Relaxed structures from a DFT study of Cl on As's site in GaAs (F-43m)

They can include metastable forms and reference structures, such as a clean host or a free molecule. Learned potentials proposed many of the starting structures, and made any amorphous part.

A periodic cell (As63ClGa64, charge -1, atomic moments summing to 0.6 μB), relaxed in r2SCAN:
128
Lattice="-11.336 0 11.336 0 11.336 11.336 -11.336 11.336 0" pbc="T T T"
Ga -10.874 11.289 0.459
Ga -8.967 11.249 2.369
Ga -5.663 2.841 2.832
Ga -8.507 5.68 2.828
Ga -0.21 3.182 3.05
As -7.09 7.101 4.245
As -9.955 9.889 4.231
As -12.74 12.752 4.24
As -4.254 4.272 4.252
Ga -8.515 8.534 5.644
Ga -8.503 2.84 5.672
Ga -2.827 2.853 5.665
Ga -5.669 5.695 5.667
Ga -16.995 11.345 5.675
Ga -11.312 11.316 5.662
As -7.084 4.271 7.081
As -9.932 7.12 7.059
As -4.251 7.116 7.083
As -12.764 9.928 7.075
As -7.09 9.958 7.052
As -15.584 12.777 7.087
As -9.923 12.764 7.073
As -12.753 15.612 7.092
Ga -5.671 2.854 8.508
Ga -8.491 5.746 8.451
Ga -2.833 5.696 8.502
Ga -11.343 8.518 8.496
Ga -5.653 8.569 8.483
Ga -14.175 11.341 8.496
Ga -8.503 11.351 8.491
Ga -11.335 14.178 8.498
As -9.943 4.35 9.829
As -12.762 7.102 9.91
As -7.067 7.137 9.901
As -15.596 9.929 9.907
As -9.923 9.936 9.913
As -4.221 9.959 9.919
As -18.431 12.752 9.931
As -12.759 12.761 9.913
As -7.077 12.763 9.91
As -15.579 15.612 9.918
As -9.919 15.591 9.916
As -12.747 18.441 9.924
Ga -8.285 3.183 11.125
Ga -11.329 5.712 11.341
Ga -5.594 5.768 11.324
Ga -14.176 8.518 11.329
Ga -8.494 8.53 11.33
Ga -2.802 8.548 11.345
Ga -11.336 11.351 11.335
Ga -5.658 11.351 11.334
Ga -14.173 14.178 11.337
Ga -8.495 14.173 11.328
Ga -11.331 17.018 11.34
Ga -17.009 11.318 11.359
As -12.841 4.349 12.727
As -15.612 7.12 12.74
As -18.44 9.89 12.717
As -12.758 9.936 12.748
As -15.598 12.764 12.749
As -9.916 7.122 12.756
As -7.077 9.938 12.758
As -9.919 12.768 12.753
As -4.239 12.763 12.756
As -12.755 15.592 12.752
As -7.082 15.59 12.753
As -18.309 15.713 12.763
As -9.919 18.437 12.752
As -15.545 18.475 12.769
As -12.721 21.24 12.778
Cl -21.12 13.93 12.886
Ga -14.158 22.654 14.143
Ga -14.219 5.744 14.179
Ga -8.502 5.709 14.17
Ga -17.026 8.534 14.157
Ga -11.342 8.53 14.178
Ga -5.658 8.524 14.18
Ga -14.179 11.351 14.169
Ga -8.501 11.352 14.17
Ga -17.073 14.11 14.189
Ga -11.343 14.173 14.176
Ga -14.204 16.971 14.175
Ga -11.398 19.779 14.225
As -18.63 12.635 15.377
As -12.769 7.135 15.604
As -9.913 9.938 15.593
As -15.618 9.958 15.581
As -12.761 12.763 15.595
As -7.077 12.761 15.593
As -15.626 15.548 15.578
As -9.918 15.59 15.589
As -12.789 18.348 15.625
As -18.409 18.443 15.598
As -15.572 21.27 15.599
As -21.244 15.712 15.699
Ga -17.096 11.43 16.911
Ga -19.818 14.11 16.934
Ga -8.491 8.524 17.012
Ga -14.187 8.569 17.017
Ga -11.336 11.35 17.013
Ga -14.191 14.169 17.02
Ga -17.007 16.988 17
Ga -11.341 16.969 17.038
Ga -14.174 19.821 17.008
Ga -11.346 5.768 17.077
As -12.751 9.959 18.45
As -15.593 12.736 18.414
As -9.915 12.762 18.432
As -18.428 15.548 18.381
As -15.586 18.404 18.421
As -18.407 21.27 18.434
As -12.747 15.546 18.457
As -21.237 18.474 18.461
Ga -16.986 14.168 19.816
Ga -19.832 16.971 19.803
Ga -14.166 16.986 19.841
Ga -16.999 19.821 19.833
Ga -19.863 22.654 19.849
Ga -11.326 8.547 19.869
Ga -14.09 11.432 19.917
Ga -11.363 14.103 19.901
As -18.382 18.347 21.218
As -15.549 15.545 21.26
As -21.227 21.238 21.285
As -12.548 12.632 21.458
Ga -14.105 14.102 22.643
Ga -19.781 19.779 22.61
Ga -16.968 16.969 22.666

A periodic cell (As63ClGa64, charge +2), relaxed in r2SCAN:
128
Lattice="-11.336 0 11.336 0 11.336 11.336 -11.336 11.336 0" pbc="T T T"
Ga -5.68 2.841 2.838
Ga -8.499 5.66 2.837
Ga -2.856 5.693 2.848
Ga -5.657 8.493 2.847
Ga -0.206 3.033 3.039
Ga -8.385 11.199 2.953
As -4.256 4.254 4.249
As -7.086 7.083 4.249
As -9.95 9.903 4.267
As -12.782 12.722 4.279
Ga -8.498 2.842 5.656
Ga -2.857 2.854 5.69
Ga -5.666 5.675 5.669
Ga -0.016 5.693 5.688
Ga -14.171 8.503 5.667
Ga -8.489 8.492 5.679
Ga -2.839 8.503 5.672
Ga -11.327 11.343 5.703
Ga -5.66 11.326 5.676
Ga -8.507 14.161 5.699
As -7.086 4.255 7.079
As -9.933 7.091 7.081
As -4.251 7.087 7.085
As -12.758 9.918 7.087
As -7.086 9.922 7.087
As -15.587 12.741 7.085
As -9.919 12.756 7.104
As -12.752 15.59 7.089
Ga -5.646 2.854 8.479
Ga -8.488 5.693 8.48
Ga -2.837 5.675 8.499
Ga -17.005 8.503 8.502
Ga -11.335 8.512 8.507
Ga -5.664 8.503 8.497
Ga -0.014 8.491 8.489
Ga -14.163 11.341 8.509
Ga -8.498 11.334 8.512
Ga -2.845 11.326 8.492
Ga -11.341 14.177 8.513
Ga -5.674 14.167 8.506
Ga -8.505 16.997 8.507
As -9.953 4.277 9.897
As -12.758 7.091 9.914
As -7.085 7.093 9.918
As -15.586 9.918 9.914
As -9.92 9.925 9.92
As -4.254 9.922 9.919
As -18.393 12.722 9.889
As -12.75 12.755 9.922
As -7.088 12.755 9.921
As -15.582 15.59 9.919
As -9.919 15.586 9.922
As -12.752 18.419 9.919
Ga -8.29 3.042 11.123
Ga -0.129 11.188 11.209
Ga -11.329 5.712 11.344
Ga -5.648 5.692 11.321
Ga -14.166 8.512 11.338
Ga -8.497 8.518 11.329
Ga -2.848 8.491 11.322
Ga -16.97 11.343 11.345
Ga -11.333 11.341 11.339
Ga -5.679 11.334 11.33
Ga -14.159 14.177 11.331
Ga -8.506 14.168 11.338
Ga -2.866 14.162 11.338
Ga -11.34 16.996 11.332
Ga -5.674 16.998 11.337
Ga -8.505 19.806 11.339
As -12.774 4.276 12.72
As -15.592 7.091 12.74
As -18.406 9.905 12.722
As -9.921 7.113 12.751
As -12.752 9.925 12.751
As -7.088 9.925 12.753
Cl -21.258 12.642 12.764
As -15.568 12.757 12.752
As -9.92 12.755 12.752
As -4.271 12.757 12.751
As -18.401 15.613 12.785
As -12.75 15.586 12.753
As -7.089 15.586 12.751
As -15.585 18.426 12.765
As -9.919 18.406 12.752
As -12.772 21.238 12.784
Ga -8.513 5.712 14.16
Ga -11.343 8.518 14.175
Ga -5.675 8.511 14.167
Ga -14.161 11.334 14.174
Ga -8.506 11.342 14.166
Ga -2.871 11.344 14.159
Ga -16.974 14.161 14.166
Ga -11.334 14.168 14.166
Ga -14.166 16.997 14.167
Ga -11.333 19.805 14.167
As -12.754 7.093 15.587
As -15.584 9.922 15.586
As -9.919 9.925 15.583
As -18.419 12.778 15.59
As -12.751 12.755 15.584
As -7.089 12.755 15.583
As -21.224 15.612 15.607
As -15.587 15.589 15.589
As -9.921 15.586 15.583
As -18.418 18.426 15.59
As -12.758 18.416 15.59
As -15.59 21.254 15.59
Ga -8.505 8.511 16.997
Ga -11.342 11.334 16.992
Ga -5.676 11.341 16.996
Ga -14.167 14.167 16.998
Ga -17.005 17.005 17.004
Ga -11.335 16.998 16.998
As -12.753 9.922 18.417
As -15.588 12.762 18.42
As -9.921 12.757 18.4
As -18.419 15.589 18.422
As -12.758 15.59 18.418
As -21.242 18.426 18.424
As -15.588 18.423 18.419
As -18.418 21.254 18.418
Ga -8.513 11.344 19.8
Ga -11.334 14.162 19.805
Ga -14.172 17.006 19.836
As -18.417 18.417 21.25
As -21.224 21.239 21.236
As -12.757 12.778 21.25
As -15.589 15.59 21.25

A periodic cell (As63ClGa64), relaxed in r2SCAN:
128
Lattice="-11.336 0 11.336 0 11.336 11.336 -11.336 11.336 0" pbc="T T T"
Ga -2.82 2.82 0.012
Ga -8.514 8.515 0.008
Ga -5.655 2.833 2.825
Ga -8.506 5.682 2.823
Ga -2.826 5.676 2.849
Ga -8.352 11.134 3.149
Ga -0.209 2.994 3.155
As -4.248 4.255 4.255
As -7.084 7.09 4.252
As -9.972 9.817 4.337
As -12.858 12.702 4.336
Ga -2.878 2.84 5.72
Ga -5.659 5.681 5.664
Ga -8.498 8.459 5.717
Ga -2.83 8.51 5.687
Ga -11.344 11.329 5.709
Ga -5.626 11.323 5.739
Ga -8.512 14.159 5.73
Ga -11.348 17.048 5.738
As -7.079 4.261 7.065
As -9.942 7.071 7.086
As -4.247 7.09 7.098
As -12.774 9.897 7.095
As -7.077 9.899 7.114
As -15.602 12.73 7.084
As -9.928 12.74 7.124
As -12.77 15.596 7.115
Ga -5.639 2.854 8.465
Ga -8.486 5.696 8.469
Ga -11.347 8.491 8.511
Ga -5.644 8.501 8.54
Ga -0.007 8.548 8.544
Ga -14.179 11.328 8.507
Ga -8.495 11.321 8.525
Ga -2.789 11.327 8.549
Ga -11.348 14.175 8.523
Ga -5.657 14.17 8.527
Ga -14.17 17.03 8.538
Ga -8.5 17.013 8.523
As -9.956 4.309 9.807
As -18.359 12.718 9.802
As -12.77 7.071 9.921
As -7.086 7.073 9.924
As -15.604 9.907 9.915
As -9.927 9.906 9.928
As -12.765 12.745 9.925
As -7.082 12.75 9.932
As -15.598 15.586 9.923
As -9.921 15.59 9.928
As -12.758 18.454 9.948
As -4.218 9.91 9.951
Ga -10.584 0.751 10.947
Ga -8.761 2.572 11.028
Ga -16.999 5.672 11.34
Ga -11.315 5.674 11.317
Ga -14.179 8.5 11.332
Ga -8.498 8.496 11.337
Ga -11.339 11.334 11.339
Ga -5.652 11.334 11.339
Ga -17.001 11.359 11.314
Ga -14.175 14.174 11.335
Ga -8.5 14.173 11.342
Ga -11.337 17.018 11.337
Ga -17.1 16.907 11.351
Ga -14.113 19.892 11.432
As -18.628 15.376 12.63
As -12.579 21.423 12.592
As -12.761 9.914 12.749
As -15.592 12.751 12.748
As -12.759 15.593 12.749
As -15.627 18.378 12.721
As -12.725 4.246 12.757
As -15.587 7.09 12.765
As -9.923 7.081 12.751
As -7.079 9.913 12.751
As -18.433 9.953 12.753
As -4.232 12.74 12.763
As -9.92 12.751 12.752
As -7.08 15.593 12.754
As -9.933 18.441 12.759
Cl -21.425 12.581 13.597
Ga -8.513 5.595 14.101
Ga -17.078 14.157 14.103
Ga -11.423 19.896 14.087
Ga -14.108 22.585 14.084
Ga -17.004 8.517 14.182
Ga -11.339 8.503 14.169
Ga -14.173 11.336 14.169
Ga -8.496 11.332 14.162
Ga -11.34 14.176 14.161
Ga -14.204 17 14.157
Ga -17.006 19.805 14.155
As -15.645 15.562 15.537
As -18.443 18.364 15.537
As -12.77 18.436 15.542
As -15.568 21.239 15.54
As -12.748 7.094 15.605
As -15.582 9.926 15.603
As -9.921 9.92 15.578
As -12.754 12.752 15.577
As -7.08 12.758 15.572
As -9.917 15.594 15.572
As -18.373 12.767 15.675
As -21.24 15.637 15.674
Ga -5.638 11.326 16.943
Ga -11.348 17.032 16.948
Ga -8.509 8.461 16.957
Ga -11.322 11.352 17.003
Ga -14.214 14.16 16.959
Ga -8.501 14.175 16.991
Ga -17.02 16.987 16.985
Ga -14.182 19.825 16.984
As -12.805 15.628 18.322
As -18.379 21.209 18.321
As -12.739 9.935 18.423
As -9.908 12.766 18.419
As -18.415 15.589 18.447
As -15.599 18.407 18.402
As -15.551 12.755 18.468
As -21.251 18.456 18.465
Ga -11.402 14.247 19.736
Ga -19.764 22.607 19.735
Ga -14.18 17 19.818
Ga -17.008 19.829 19.815
As -12.705 12.815 21.24
As -21.196 21.301 21.24
As -15.568 15.591 21.272
As -18.415 18.438 21.268

A periodic cell (As63ClGa64, charge -2), relaxed in r2SCAN:
128
Lattice="-11.336 0 11.336 0 11.336 11.336 -11.336 11.336 0" pbc="T T T"
Ga -8.942 11.311 2.396
Ga -5.66 2.859 2.837
Ga -8.506 5.696 2.827
Ga -0.234 3.215 3.07
As -7.085 7.112 4.248
As -9.929 9.913 4.22
As -12.734 12.763 4.236
As -4.247 4.286 4.252
Ga -8.507 8.55 5.641
Ga -5.662 0.028 5.68
Ga -8.501 2.858 5.677
Ga -2.825 2.866 5.665
Ga -11.341 5.659 5.696
Ga -5.662 5.706 5.669
Ga -14.172 8.511 5.671
Ga -11.304 11.333 5.652
As -7.082 9.975 7.043
As -7.08 4.289 7.084
As -9.929 7.144 7.053
As -4.248 7.134 7.084
As -12.76 9.952 7.071
As -15.584 12.793 7.088
As -9.921 12.782 7.069
As -12.751 15.628 7.086
Ga -8.488 5.772 8.443
Ga -5.671 2.869 8.512
Ga -14.167 5.677 8.507
Ga -2.83 5.712 8.501
Ga -17.005 8.511 8.504
Ga -11.346 8.54 8.495
Ga -5.651 8.589 8.483
Ga -14.178 11.361 8.5
Ga -8.501 11.366 8.485
Ga -11.338 14.197 8.497
Ga -11.359 2.802 8.561
As -9.933 4.379 9.822
As -12.759 7.121 9.911
As -7.061 7.153 9.896
As -15.599 9.95 9.911
As -9.92 9.954 9.91
As -4.211 9.978 9.911
As -18.432 12.762 9.934
As -12.759 12.778 9.912
As -7.078 12.775 9.909
As -15.582 15.631 9.918
As -9.919 15.606 9.915
As -12.746 18.455 9.923
Ga -8.279 3.199 11.113
Ga -14.11 2.803 11.312
Ga -16.978 5.66 11.332
Ga -11.33 5.727 11.345
Ga -5.594 5.789 11.323
Ga -14.181 8.536 11.33
Ga -8.492 8.547 11.327
Ga -2.798 8.566 11.34
Ga -11.34 11.367 11.336
Ga -5.651 11.367 11.331
Ga -14.177 14.197 11.336
Ga -8.496 14.191 11.33
Ga -11.327 17.036 11.342
Ga -17.02 11.33 11.369
Ga -22.216 11.342 11.796
As -12.852 4.381 12.736
As -15.62 7.142 12.741
As -18.453 9.914 12.743
As -12.76 9.951 12.748
As -15.601 12.78 12.748
As -12.754 15.609 12.749
As -9.917 7.142 12.753
As -7.075 9.957 12.753
As -9.918 12.78 12.752
As -4.234 12.779 12.754
Cl -21.174 14.007 12.842
As -7.08 15.604 12.754
As -18.314 15.735 12.754
As -15.543 18.497 12.764
As -9.917 18.455 12.754
As -12.71 21.261 12.76
Ga -2.812 11.334 14.138
Ga -8.507 5.73 14.168
Ga -14.23 5.775 14.185
Ga -11.348 8.547 14.183
Ga -5.658 8.548 14.181
Ga -17.029 8.553 14.163
Ga -14.186 11.364 14.17
Ga -8.501 11.368 14.174
Ga -17.07 14.145 14.181
Ga -11.342 14.193 14.176
Ga -14.199 16.999 14.172
Ga -11.387 19.814 14.218
As -18.638 12.675 15.367
As -12.776 7.153 15.61
As -15.628 9.977 15.588
As -9.915 9.954 15.594
As -12.759 12.775 15.59
As -7.075 12.777 15.594
As -15.62 15.573 15.578
As -9.915 15.606 15.589
As -12.781 18.377 15.615
As -18.412 18.466 15.594
As -15.569 21.293 15.596
As -21.249 15.738 15.698
Ga -17.104 11.456 16.906
Ga -19.826 14.145 16.937
Ga -8.495 8.544 17.018
Ga -14.189 8.593 17.022
Ga -11.34 11.365 17.02
Ga -14.19 14.184 17.016
Ga -17.011 17.016 16.999
Ga -11.352 5.792 17.08
As -15.594 12.753 18.414
As -9.915 12.778 18.435
As -18.43 15.574 18.385
As -12.75 15.571 18.449
As -15.587 18.428 18.421
As -18.411 21.291 18.437
As -12.759 9.98 18.461
As -21.243 18.494 18.465
Ga -16.993 14.189 19.819
Ga -19.837 17 19.812
Ga -11.33 8.568 19.873
Ga -8.535 11.331 19.86
Ga -14.083 11.463 19.928
As -18.393 18.377 21.227
As -15.557 15.57 21.257
As -21.249 21.264 21.299
As -12.537 12.673 21.468
Ga -19.791 19.816 22.622

A periodic cell (As63ClGa64, charge -1, atomic moments summing to 0.6 μB), relaxed in r2SCAN:
128
Lattice="-11.336 0 11.336 0 11.336 11.336 -11.336 11.336 0" pbc="T T T"
Ga -10.885 11.222 0.454
Ga -8.957 11.195 2.378
Ga -5.659 2.84 2.833
Ga -0.21 3.2 3.051
As -4.25 4.271 4.25
As -7.086 7.092 4.247
As -9.95 9.879 4.236
As -12.728 12.758 4.23
Ga -8.503 8.526 5.647
Ga -8.501 2.84 5.675
Ga -2.824 2.855 5.662
Ga -5.664 5.689 5.67
Ga -16.996 11.349 5.678
Ga -11.312 11.325 5.656
As -7.083 4.272 7.083
As -9.929 7.122 7.056
As -4.249 7.118 7.083
As -12.762 9.934 7.069
As -7.089 9.955 7.051
As -15.583 12.78 7.088
As -9.92 12.766 7.067
As -12.75 15.612 7.086
Ga -5.673 2.856 8.512
Ga -2.834 5.692 8.499
Ga -8.484 5.751 8.451
Ga -11.344 8.525 8.493
Ga -5.65 8.572 8.482
Ga -14.176 11.344 8.497
Ga -8.502 11.353 8.488
Ga -11.336 14.178 8.495
As -9.939 4.363 9.83
As -12.762 7.106 9.908
As -7.061 7.142 9.897
As -15.6 9.934 9.908
As -9.921 9.939 9.909
As -4.218 9.956 9.92
As -18.439 12.757 9.94
As -12.758 12.761 9.91
As -7.076 12.761 9.909
As -15.582 15.613 9.92
As -9.919 15.588 9.915
As -12.748 18.432 9.921
Ga -8.29 3.191 11.131
Ga -11.33 5.723 11.343
Ga -5.6 5.771 11.321
Ga -14.18 8.524 11.329
Ga -8.492 8.536 11.327
Ga -2.804 8.538 11.336
Ga -11.339 11.351 11.334
Ga -5.655 11.353 11.334
Ga -14.176 14.178 11.336
Ga -8.495 14.173 11.329
Ga -11.33 17.014 11.34
Ga -17.015 11.324 11.36
As -12.842 4.364 12.73
As -15.615 7.121 12.741
As -18.434 9.88 12.721
As -12.761 9.938 12.749
As -15.602 12.765 12.75
As -9.916 7.131 12.755
As -7.074 9.939 12.755
As -9.918 12.764 12.752
As -4.232 12.763 12.753
Cl -21.162 13.874 12.849
As -12.755 15.589 12.75
As -7.079 15.586 12.753
As -18.316 15.72 12.764
As -9.917 18.427 12.753
As -15.546 18.472 12.766
As -12.729 21.222 12.782
Ga -14.152 22.661 14.146
Ga -8.502 5.724 14.172
Ga -14.221 5.753 14.187
Ga -17.023 8.527 14.168
Ga -11.346 8.535 14.182
Ga -5.654 8.531 14.181
Ga -14.183 11.352 14.169
Ga -8.499 11.351 14.173
Ga -17.076 14.12 14.184
Ga -11.342 14.174 14.177
Ga -14.2 16.973 14.174
Ga -8.505 17.011 14.164
Ga -11.392 19.773 14.224
As -18.641 12.645 15.366
As -12.773 7.14 15.609
As -9.914 9.939 15.596
As -15.619 9.954 15.581
As -12.76 12.76 15.593
As -7.075 12.761 15.593
As -15.625 15.55 15.577
As -9.916 15.588 15.59
As -12.785 18.35 15.621
As -18.405 18.45 15.6
As -15.568 21.276 15.6
As -21.242 15.723 15.693
Ga -17.104 11.411 16.903
Ga -19.823 14.123 16.932
Ga -8.492 8.529 17.018
Ga -14.188 8.573 17.02
Ga -11.337 11.352 17.016
Ga -14.191 14.167 17.019
Ga -17.007 16.994 17.001
Ga -11.341 16.97 17.036
Ga -14.173 19.826 17.007
Ga -11.351 5.773 17.074
As -15.594 12.725 18.412
As -9.916 12.764 18.436
As -18.428 15.55 18.382
As -15.585 18.408 18.422
As -18.407 21.274 18.439
As -12.749 9.955 18.451
As -12.748 15.547 18.455
As -21.239 18.473 18.463
Ga -16.988 14.169 19.817
Ga -19.833 16.973 19.808
Ga -14.166 16.992 19.842
Ga -17.002 19.825 19.837
Ga -11.334 8.539 19.867
Ga -14.082 11.414 19.925
Ga -11.357 14.116 19.903
Ga -19.862 22.661 19.854
As -18.386 18.349 21.221
As -15.551 15.547 21.258
As -21.225 21.225 21.279
As -12.535 12.644 21.469
Ga -14.103 14.116 22.649
Ga -19.784 19.775 22.616
Ga -16.972 16.971 22.668

A periodic cell (As63ClGa64, charge +1, atomic moments summing to 0.5 μB), relaxed in r2SCAN:
128
Lattice="-11.336 0 11.336 0 11.336 11.336 -11.336 11.336 0" pbc="T T T"
Ga -5.676 2.841 2.836
Ga -2.845 5.682 2.841
Ga -5.653 8.489 2.841
Ga -0.133 2.968 2.965
Ga -8.383 11.188 2.954
As -4.254 4.254 4.248
As -7.088 7.085 4.248
As -9.943 9.898 4.273
As -12.773 12.738 4.27
Ga -5.671 0.007 5.665
Ga -8.5 2.841 5.66
Ga -2.847 2.847 5.679
Ga -5.667 5.674 5.668
Ga -0.01 5.683 5.677
Ga -14.172 8.504 5.667
Ga -8.495 8.488 5.684
Ga -2.837 8.506 5.669
Ga -11.336 11.345 5.692
Ga -5.661 11.334 5.675
Ga -8.508 14.169 5.689
As -7.087 4.254 7.08
As -9.929 7.084 7.088
As -4.252 7.09 7.083
As -12.758 9.919 7.086
As -7.086 9.924 7.085
As -15.589 12.751 7.086
As -9.919 12.756 7.095
As -12.752 15.59 7.086
Ga -5.659 2.848 8.491
Ga -14.172 5.672 8.501
Ga -8.493 5.681 8.492
Ga -2.837 5.674 8.499
Ga -17.005 8.504 8.5
Ga -11.336 8.51 8.503
Ga -5.666 8.506 8.499
Ga -0.009 8.491 8.486
Ga -14.168 11.342 8.503
Ga -8.5 11.336 8.508
Ga -2.841 11.333 8.494
Ga -11.34 14.176 8.507
Ga -5.672 14.171 8.504
Ga -8.504 17.002 8.502
As -9.946 4.272 9.902
As -12.758 7.094 9.913
As -7.086 7.092 9.917
As -15.585 9.919 9.912
As -9.921 9.925 9.919
As -4.253 9.925 9.919
As -18.403 12.733 9.9
As -12.752 12.756 9.919
As -7.088 12.758 9.919
As -15.585 15.59 9.919
As -9.918 15.587 9.919
As -12.751 18.421 9.92
Ga -8.364 2.975 11.196
Ga -0.124 11.186 11.212
Ga -11.337 5.7 11.339
Ga -5.66 5.681 11.325
Ga -14.169 8.51 11.336
Ga -8.5 8.514 11.331
Ga -2.851 8.489 11.327
Ga -16.979 11.343 11.338
Ga -11.336 11.342 11.336
Ga -5.678 11.337 11.332
Ga -14.164 14.176 11.332
Ga -8.505 14.17 11.337
Ga -2.857 14.171 11.34
Ga -11.339 16.997 11.333
Ga -5.67 17.002 11.336
Ga -8.505 19.812 11.338
As -12.77 4.271 12.729
As -15.586 7.086 12.742
As -18.4 9.898 12.729
As -12.752 9.925 12.75
Cl -21.243 12.594 12.749
As -9.921 7.105 12.751
As -7.089 9.925 12.753
As -15.576 12.756 12.753
As -9.92 12.756 12.751
As -4.264 12.757 12.75
As -18.406 15.607 12.777
As -12.752 15.587 12.753
As -7.087 15.588 12.75
As -15.591 18.421 12.761
As -9.92 18.41 12.752
As -12.776 21.234 12.776
Ga -8.509 5.699 14.166
Ga -11.342 8.513 14.173
Ga -5.673 8.511 14.167
Ga -14.164 11.336 14.172
Ga -8.505 11.343 14.167
Ga -2.861 11.347 14.167
Ga -16.983 14.168 14.166
Ga -11.335 14.171 14.167
Ga -14.169 17.002 14.168
Ga -8.5 16.998 14.172
Ga -11.334 19.812 14.168
As -12.754 7.091 15.585
As -15.587 9.924 15.585
As -9.919 9.925 15.582
As -18.419 12.771 15.589
As -12.753 12.757 15.583
As -7.087 12.757 15.584
As -21.233 15.607 15.602
As -15.587 15.591 15.589
As -9.921 15.588 15.584
As -18.419 18.429 15.588
As -12.758 18.417 15.59
As -15.59 21.256 15.589
Ga -8.506 8.51 17
Ga -11.341 11.336 16.994
Ga -14.169 14.17 17
Ga -17.007 17.008 17.002
Ga -11.336 17.001 17.002
As -12.753 9.925 18.418
As -15.587 12.763 18.421
As -9.922 12.757 18.406
As -18.419 15.59 18.42
As -12.758 15.591 18.419
As -21.247 18.422 18.419
As -15.588 18.423 18.419
As -18.418 21.256 18.417
Ga -8.507 11.345 19.811
Ga -11.333 14.169 19.815
As -15.589 15.591 21.25
As -18.418 18.417 21.249
As -21.231 21.234 21.233
As -12.757 12.774 21.252

A periodic cell (As63ClGa64, charge +2), relaxed in r2SCAN:
128
Lattice="-11.336 0 11.336 0 11.336 11.336 -11.336 11.336 0" pbc="T T T"
Ga -5.678 2.841 2.836
Ga -8.495 5.659 2.837
Ga -2.846 5.684 2.845
Ga -5.655 8.492 2.847
Ga -0.167 2.998 3
Ga -8.364 11.189 2.982
As -4.251 4.252 4.246
As -7.084 7.084 4.248
As -9.95 9.902 4.268
As -12.769 12.721 4.267
Ga -8.495 2.842 5.651
Ga -2.846 2.85 5.679
Ga -5.66 5.674 5.664
Ga -0.013 5.684 5.678
Ga -14.17 8.506 5.667
Ga -8.485 8.49 5.679
Ga -2.835 8.499 5.667
Ga -11.326 11.343 5.705
Ga -5.655 11.321 5.677
Ga -8.505 14.165 5.706
As -7.082 4.255 7.075
As -9.924 7.089 7.079
As -4.247 7.086 7.081
As -12.756 9.92 7.088
As -7.083 9.92 7.086
As -15.584 12.749 7.082
As -9.917 12.755 7.106
As -12.749 15.587 7.085
Ga -5.647 2.855 8.479
Ga -14.173 5.674 8.498
Ga -8.483 5.69 8.478
Ga -2.831 5.674 8.493
Ga -17.006 8.508 8.502
Ga -11.331 8.508 8.502
Ga -5.659 8.501 8.493
Ga -0.014 8.492 8.486
Ga -14.166 11.342 8.506
Ga -8.494 11.332 8.511
Ga -2.845 11.322 8.486
Ga -11.34 14.177 8.512
Ga -5.671 14.168 8.503
Ga -8.506 17.003 8.506
As -9.957 4.276 9.891
As -12.758 7.094 9.912
As -7.082 7.093 9.915
As -15.587 9.922 9.917
As -9.919 9.923 9.917
As -4.252 9.921 9.916
As -18.398 12.723 9.895
As -12.75 12.754 9.918
As -7.085 12.757 9.918
As -15.578 15.591 9.915
As -9.916 15.588 9.92
As -12.75 18.421 9.917
Ga -8.291 3.052 11.122
Ga -0.151 11.187 11.192
Ga -11.33 5.713 11.34
Ga -5.646 5.689 11.316
Ga -14.168 8.51 11.338
Ga -8.493 8.517 11.327
Ga -2.846 8.49 11.318
Ga -16.968 11.347 11.348
Ga -11.332 11.34 11.335
Ga -5.677 11.332 11.327
Ga -14.155 14.178 11.328
Ga -8.504 14.168 11.337
Ga -2.873 14.166 11.336
Ga -11.341 16.995 11.328
Ga -5.674 17.003 11.338
Ga -8.51 19.804 11.342
As -12.766 4.266 12.712
As -15.589 7.089 12.744
As -9.917 7.112 12.749
As -18.41 9.908 12.722
As -12.751 9.924 12.748
As -4.271 12.755 12.749
As -7.086 15.588 12.749
As -7.083 9.923 12.752
Cl -21.28 12.667 12.792
As -15.561 12.757 12.752
As -9.918 12.754 12.751
As -18.396 15.611 12.789
As -12.75 15.589 12.753
As -15.582 18.424 12.757
As -9.919 18.402 12.752
As -12.769 21.238 12.782
Ga -8.508 5.712 14.161
Ga -11.34 8.517 14.173
Ga -5.669 8.508 14.164
Ga -14.157 11.331 14.174
Ga -8.502 11.34 14.165
Ga -2.869 11.344 14.159
Ga -16.964 14.161 14.164
Ga -11.332 14.169 14.165
Ga -14.165 17.001 14.164
Ga -11.329 19.802 14.163
As -12.75 7.09 15.582
As -15.581 9.921 15.584
As -9.916 9.923 15.583
As -18.41 12.787 15.598
As -12.751 12.759 15.583
As -7.084 12.754 15.582
As -21.217 15.602 15.599
As -15.584 15.595 15.589
As -9.92 15.589 15.582
As -18.416 18.429 15.589
As -12.757 18.42 15.589
As -15.59 21.256 15.588
Ga -8.505 8.51 17
Ga -11.342 11.332 16.988
Ga -5.672 11.342 16.998
Ga -14.167 14.169 16.998
Ga -17.003 17.009 17.004
Ga -11.331 17.002 16.997
As -12.751 9.921 18.413
As -15.587 12.762 18.418
As -9.919 12.757 18.393
As -18.416 15.596 18.424
As -12.758 15.596 18.415
As -21.247 18.424 18.42
As -15.588 18.429 18.42
As -18.42 21.259 18.418
Ga -8.515 11.347 19.799
Ga -11.332 14.163 19.793
As -12.764 12.789 21.24
As -15.592 15.597 21.247
As -21.225 21.244 21.242
As -18.419 18.423 21.251
